Relaxed structures: Fe4Co3Ni3

One point defect at a time was put into Fe4Co3Ni3: Fe vacancy (next to 2 Co, 6 Fe and 4 Ni); Co vacancy (next to 4 Co, 2 Fe and 6 Ni); Ni vacancy (next to 4 Co, 6 Fe and 2 Ni). The perfect cell has 40 atoms. Its lattice was held, and the atoms relaxed.

Fe4Co3Ni3 (Pm), spin-polarized, relaxed in r2SCAN:
{"group": "Pm", "cell": {"a": 2.464, "b": 4.138, "c": 11.025, "beta": 96.42}, "sites": [["Co", "1a", 0.1347, 0, 0.269], ["Co", "1a", 0.7359, 0, 0.4704], ["Co", "1b", 0.2628, 0.5, 0.5252], ["Fe", "1a", 0.9313, 0, 0.8642], ["Fe", "1b", 0.0692, 0.5, 0.1403], ["Fe", "1b", 0.4686, 0.5, 0.9386], ["Fe", "1b", 0.8652, 0.5, 0.7274], ["Ni", "1a", 0.3316, 0, 0.6612], ["Ni", "1a", 0.5335, 0, 0.0681], ["Ni", "1b", 0.6674, 0.5, 0.3354]]}

Fe4Co3Ni3 (Pm), spin-polarized, relaxed in PBEsol (doubtful):
{"group": "Pm", "cell": {"a": 2.435, "b": 3.97, "c": 10.823, "beta": 96.46}, "sites": [["Co", "1a", 0.1337, 0, 0.267], ["Co", "1a", 0.7328, 0, 0.4654], ["Co", "1b", 0.2667, 0.5, 0.5332], ["Fe", "1a", 0.9331, 0, 0.866], ["Fe", "1b", 0.0672, 0.5, 0.1347], ["Fe", "1b", 0.4665, 0.5, 0.9332], ["Fe", "1b", 0.8678, 0.5, 0.7358], ["Ni", "1a", 0.3329, 0, 0.6657], ["Ni", "1a", 0.5323, 0, 0.0647], ["Ni", "1b", 0.667, 0.5, 0.3342]]}

A neutral Fe vacancy (next to 2 Co, 6 Fe and 4 Ni) in Fe4Co3Ni3 (Pm), 40-atom cell, spin-polarized, relaxed in r2SCAN:
39
Lattice="4.1377 4.9286 0 -4.1377 4.9286 0 0 -1.2322 10.9559" pbc="T T T"
Fe -2.069 3.72 0.606
Fe -2.069 6.128 0.6
Fe 2.069 3.709 0.677
Fe 2.069 6.145 0.69
Fe 0.002 2.466 1.526
Fe -0.002 7.395 1.526
Fe 0.118 0.001 1.639
Fe -0.118 4.929 1.639
Fe 2.069 2.223 2.943
Fe -2.069 2.695 2.943
Fe 2.069 4.927 2.965
Ni -0.01 1.235 3.736
Ni 0.012 3.692 3.734
Ni 0.01 6.164 3.736
Ni -0.012 8.621 3.734
Co -2.069 3.716 5.13
Co 2.069 3.679 5.118
Co -2.069 6.143 5.138
Co 2.069 6.178 5.117
Co -0.043 0.001 5.826
Co 0.001 2.467 5.849
Co 0.043 4.93 5.826
Co -0.001 7.396 5.849
Ni -2.069 2.462 7.235
Ni 2.069 2.468 7.244
Ni -2.069 4.93 7.248
Ni 2.069 4.929 7.241
Co 0 1.235 8.039
Co 0.001 3.701 8.033
Co 0 6.164 8.039
Co -0.001 8.629 8.033
Fe -2.069 3.688 9.359
Fe 2.069 3.699 9.399
Fe 2.069 6.146 9.374
Fe -2.069 6.169 9.366
Ni -0.012 0.003 10.268
Ni 0.014 2.466 10.264
Ni 0.012 4.932 10.268
Ni -0.014 7.394 10.264

A neutral Fe vacancy (next to 2 Co, 6 Fe and 4 Ni) in Fe4Co3Ni3 (Pm), 40-atom cell, spin-polarized, relaxed in PBEsol (doubtful):
39
Lattice="3.9698 4.8698 0 -3.9698 4.8698 0 0 -1.2174 10.7542" pbc="T T T"
Fe -1.985 3.634 0.719
Fe 1.985 3.639 0.737
Fe -1.985 6.106 0.715
Fe 1.985 6.102 0.734
Fe 0 2.434 1.447
Fe 0 7.304 1.447
Fe 0.023 0.001 1.485
Fe -0.023 4.871 1.485
Fe 1.985 4.87 2.827
Fe 1.985 2.397 2.869
Fe -1.985 2.471 2.87
Ni 0.014 1.202 3.586
Ni -0.014 3.667 3.585
Ni -0.014 6.072 3.586
Ni 0.014 8.537 3.585
Co -1.985 3.655 4.992
Co 1.985 3.653 5.001
Co -1.985 6.085 4.993
Co 1.985 6.087 5.001
Co -0.009 0.001 5.73
Co 0 2.434 5.744
Co 0.009 4.87 5.73
Co 0 7.304 5.744
Ni -1.985 2.44 7.146
Ni 1.985 2.43 7.148
Ni -1.985 4.869 7.153
Ni 1.985 4.87 7.157
Co -0.001 1.219 7.884
Co 0.002 3.651 7.883
Co 0.001 6.088 7.884
Co -0.002 8.521 7.883
Fe -1.985 3.652 9.302
Fe 1.985 3.652 9.307
Fe -1.985 6.081 9.308
Fe 1.985 6.095 9.31
Ni -0.003 -0.001 10.066
Ni 0.003 2.437 10.067
Ni 0.003 4.868 10.066
Ni -0.003 7.307 10.067

A neutral Co vacancy (next to 4 Co, 2 Fe and 6 Ni) in Fe4Co3Ni3 (Pm), 40-atom cell, spin-polarized, relaxed in r2SCAN (doubtful: the cells may differ in a second way, such as a distortion that only some of them made, so their differences needn't come from the stated change):
39
Lattice="4.1377 4.9286 0 -4.1377 4.9286 0 0 -1.2322 10.9559" pbc="T T T"
Fe -2.074 3.919 0.561
Fe 2.074 3.919 0.561
Fe -2.053 6.375 0.59
Fe 2.053 6.375 0.59
Fe 0 -0.166 1.611
Fe 0 2.305 1.584
Fe 0 4.771 1.593
Fe 0 7.224 1.631
Fe -2.059 2.923 2.842
Fe 2.059 2.923 2.842
Fe -2.061 5.384 2.848
Fe 2.061 5.384 2.848
Ni 0 1.487 3.78
Ni 0 3.963 3.79
Ni 0 8.877 3.808
Ni 0 6.457 3.863
Co -2.077 3.652 5.097
Co 2.077 3.652 5.097
Co -2.056 6.13 5.086
Co 2.056 6.13 5.086
Co 0 0.225 5.903
Co 0 2.665 5.893
Co 0 5.112 5.929
Co 0 7.68 6.1
Ni -2.02 2.236 7.212
Ni 2.02 2.236 7.212
Ni -2.083 4.713 7.207
Ni 2.083 4.713 7.207
Co 0 1.029 8.095
Co 0 3.562 8.095
Co 0 6.07 8.072
Fe -2.215 3.482 9.247
Fe 2.215 3.482 9.247
Fe -2.061 5.944 9.313
Fe 2.061 5.944 9.313
Ni 0 -0.41 10.331
Ni 0 2.052 10.322
Ni 0 4.502 10.31
Ni 0 6.956 10.37

A neutral Co vacancy (next to 4 Co, 2 Fe and 6 Ni) in Fe4Co3Ni3 (Pm), 40-atom cell, spin-polarized, relaxed in PBEsol (doubtful):
39
Lattice="3.9698 4.8698 0 -3.9698 4.8698 0 0 -1.2174 10.7542" pbc="T T T"
Fe -1.983 3.658 0.71
Fe 1.983 3.658 0.71
Fe -1.984 6.082 0.711
Fe 1.984 6.082 0.711
Fe 0 0.001 1.438
Fe 0 2.435 1.433
Fe 0 4.87 1.44
Fe 0 7.304 1.438
Fe -1.982 2.435 2.84
Fe 1.982 2.435 2.84
Fe -1.982 4.87 2.846
Fe 1.982 4.87 2.846
Ni 0 1.212 3.608
Ni 0 3.651 3.6
Ni 0 6.095 3.609
Ni 0 8.522 3.599
Co -1.979 3.652 5.04
Co 1.979 3.652 5.04
Co -1.985 6.087 5.026
Co 1.985 6.087 5.026
Co 0 -0.001 5.766
Co 0 2.432 5.752
Co 0 4.871 5.754
Co 0 7.305 5.766
Ni -1.997 2.445 7.166
Ni 1.997 2.445 7.166
Ni -1.996 4.86 7.166
Ni 1.996 4.86 7.166
Co 0 1.191 7.886
Co 0 3.652 7.878
Co 0 6.113 7.887
Fe -2.023 3.653 9.266
Fe 2.023 3.653 9.266
Fe -1.985 6.088 9.301
Fe 1.985 6.088 9.301
Ni 0 2.443 10.046
Ni 0 4.863 10.045
Ni 0 0.004 10.056
Ni 0 7.301 10.057

A neutral Ni vacancy (next to 4 Co, 6 Fe and 2 Ni) in Fe4Co3Ni3 (Pm), 40-atom cell, spin-polarized, relaxed in r2SCAN (doubtful: the cells may differ in a second way, such as a distortion that only some of them made, so their differences needn't come from the stated change):
39
Lattice="4.1377 4.9286 0 -4.1377 4.9286 0 0 -1.2322 10.9559" pbc="T T T"
Fe -2.1 3.491 0.628
Fe 2.1 3.491 0.628
Fe -2.046 5.965 0.606
Fe 2.046 5.965 0.606
Fe 0 0.204 1.591
Fe 0 2.644 1.594
Fe 0 5.1 1.615
Fe 0 7.62 1.756
Fe -2.11 4.5 2.897
Fe 2.11 4.5 2.897
Fe -2.074 6.957 2.899
Fe 2.074 6.957 2.899
Ni 0 0.99 3.776
Ni 0 3.478 3.785
Ni 0 5.94 3.773
Co -2.093 3.679 5.106
Co 2.093 3.679 5.106
Co -2.041 6.145 5.12
Co 2.041 6.145 5.12
Co 0 7.335 5.764
Co 0 -0.156 5.853
Co 0 2.292 5.879
Co 0 4.784 5.867
Ni -2.063 2.584 7.222
Ni 2.063 2.584 7.222
Ni -2.086 5.045 7.225
Ni 2.086 5.045 7.225
Co 0 3.802 8.047
Co 0 6.266 7.972
Co 0 8.711 8.046
Co 0 1.336 8.074
Fe -2.069 3.864 9.333
Fe 2.069 3.864 9.333
Fe -2.046 6.328 9.326
Fe 2.046 6.328 9.326
Ni 0 0.37 10.331
Ni 0 2.837 10.345
Ni 0 5.303 10.323
Ni 0 7.763 10.345

A neutral Ni vacancy (next to 4 Co, 6 Fe and 2 Ni) in Fe4Co3Ni3 (Pm), 40-atom cell, spin-polarized, relaxed in PBEsol (doubtful):
39
Lattice="3.9698 4.8698 0 -3.9698 4.8698 0 0 -1.2174 10.7542" pbc="T T T"
Fe -1.985 3.651 0.726
Fe 1.985 3.651 0.726
Fe -1.985 6.089 0.73
Fe 1.985 6.089 0.73
Fe 0 -0.015 1.454
Fe 0 2.434 1.457
Fe 0 4.87 1.455
Fe 0 7.32 1.456
Fe -2.017 2.45 2.866
Fe 2.017 2.45 2.866
Fe -2.016 4.855 2.865
Fe 2.016 4.855 2.865
Ni 0 1.209 3.589
Ni 0 3.653 3.596
Ni 0 6.095 3.589
Co -2.016 3.652 4.995
Co 2.016 3.652 4.995
Co -1.985 6.087 5.016
Co 1.985 6.087 5.016
Co 0 -0.013 5.722
Co 0 2.441 5.736
Co 0 4.863 5.735
Co 0 7.317 5.722
Ni -1.982 2.436 7.151
Ni 1.982 2.436 7.151
Ni -1.982 4.869 7.151
Ni 1.982 4.869 7.151
Co 0 1.211 7.87
Co 0 3.652 7.886
Co 0 6.093 7.869
Co 0 8.522 7.882
Fe -1.984 3.653 9.309
Fe 1.984 3.653 9.309
Fe -1.986 6.088 9.301
Fe 1.986 6.088 9.301
Ni 0 -0.001 10.064
Ni 0 2.434 10.064
Ni 0 4.873 10.064
Ni 0 7.305 10.057
